Relaxed structures: InAl2P3

Biaxial strain was applied to InAl2P3 in the (0001) plane. Positive strain is tensile. Indices refer to the conventional cell of the ordered crystal (P3m1). On the cubic axes of the simpler crystal in which Al and In aren't told apart, (0001) is of the type {111}. The atoms and the rest of the lattice relaxed, so that the only stress is the imposed one.

InAl2P3 (P3m1), -1.2% biaxial strain in the (0001) plane, relaxed in PBEsol:
{"group": "P3m1", "cell": {"a": 3.914, "c": 9.786}, "sites": [["Al", "1a", 0, 0, 0.0069], ["Al", "1c", "2/3", "1/3", 0.3273], ["In", "1b", "1/3", "2/3", 0.6701], ["P", "1a", 0, 0, 0.2492], ["P", "1b", "1/3", "2/3", 0.9292], ["P", "1c", "2/3", "1/3", 0.5674]]}

InAl2P3 (P3m1), -2.4% biaxial strain in the (0001) plane, relaxed in PBEsol:
{"group": "P3m1", "cell": {"a": 3.866, "c": 9.857}, "sites": [["Al", "1a", 0, 0, 0.0078], ["Al", "1c", "2/3", "1/3", 0.3282], ["In", "1b", "1/3", "2/3", 0.6715], ["P", "1a", 0, 0, 0.2481], ["P", "1b", "1/3", "2/3", 0.9282], ["P", "1c", "2/3", "1/3", 0.5662]]}

InAl2P3 (P3m1), -3.6% biaxial strain in the (0001) plane, relaxed in PBEsol:
{"group": "P3m1", "cell": {"a": 3.819, "c": 9.93}, "sites": [["Al", "1a", 0, 0, 0.0088], ["Al", "1c", "2/3", "1/3", 0.3291], ["In", "1b", "1/3", "2/3", 0.673], ["P", "1a", 0, 0, 0.2469], ["P", "1b", "1/3", "2/3", 0.9272], ["P", "1c", "2/3", "1/3", 0.565]]}

InAl2P3 (P3m1), -3.6% biaxial strain in the (0001) plane, other dimensions held, relaxed in PBEsol:
{"group": "P3m1", "cell": {"a": 3.819, "c": 9.717}, "sites": [["Al", "1a", 0, 0, 0.0078], ["Al", "1c", "2/3", "1/3", 0.3277], ["In", "1b", "1/3", "2/3", 0.6722], ["P", "1a", 0, 0, 0.248], ["P", "1b", "1/3", "2/3", 0.9285], ["P", "1c", "2/3", "1/3", 0.5657]]}
